Relaxed structures: CdF2

In CdF2, a fraction x of the F atoms was replaced by H. Every composition used one cell of 12 atoms with 8 of these sites, and the atoms and the lattice relaxed.

CdH2 (Fm-3m), relaxed in r2SCAN:
{"group": "Fm-3m", "cell": {"a": 5.053}, "sites": [["Cd", "4a", 0, 0, 0], ["H", "8c", 0.25, 0.25, 0.25]]}
